Trigonal Ta2VB6 from first principles

Ta2VB6 was built from VB2 (P6/mmm) by replacing 66.7% of the V by Ta in an ordered pattern.

How was it computed?
PBE: plane-wave DFT, gave the structure
PET-MAD-S 1.6: machine-learned potential, relaxed for itself

Computing times, on virtual CPUs of a shared Intel Xeon (Granite Rapids) server
Method | k-points | One run
PBE | 7×7×7 | 23 s on 1 CPU
r2SCAN | 7×7×7 | 23 s on 1 CPU
PET-MAD-S 1.6 | n/a | under 1 s on 1 CPU
One run is the wall time to compute the 9-atom cell from scratch, at fixed geometry with those k-points, plus any analysis of its bands, orbitals and charges, which differs between methods.

The density of states is a broadened average over interpolated bands, and can be 20% or more from the value at the Fermi level itself. The orbitals' densities at the program's own Fermi level add up to more than the PBE density of states. Two such values in three are over 10% too low, and some by half.

Where are the atoms?
data_Ta2VB6
_symmetry_space_group_name_H-M 'R-3m'
_symmetry_Int_Tables_number 166
_cell_length_a 5.311
_cell_length_b 5.311
_cell_length_c 9.772
_cell_angle_alpha 90
_cell_angle_beta 90
_cell_angle_gamma 120
loop_
_atom_site_label
_atom_site_fract_x
_atom_site_fract_y
_atom_site_fract_z
B1 0 0.3357 0
Ta1 0 0 0.1649
V1 0 0 0.5

What is known of its stability?
At 0 K, PBE finds no imaginary vibration at the zone centre. Its PBE energy of mixing from VB2 and TaB2 in the P6/mmm structure is +10 meV/atom.

What does the calculation predict?
Property | Method and value
Formation energy (eV/atom) | PBE gives −0.671, PET-MAD-S 1.6 gives −0.728
Volume per atom (Å³) | PBE gives 8.84, PET-MAD-S 1.6 gives 8.70
Bulk modulus (GPa) | PBE gives 294, PET-MAD-S 1.6 gives 238
Density of states within 0.4 eV of E_F (states/eV per atom) | PBE gives 0.40
Shear modulus (GPa) | PBE gives 213, PET-MAD-S 1.6 gives 220
Debye temperature from elasticity (K) | PBE gives 736, PET-MAD-S 1.6 gives 741

It has no band gap in PBE, and the states at the Fermi level are mainly V d and Ta d.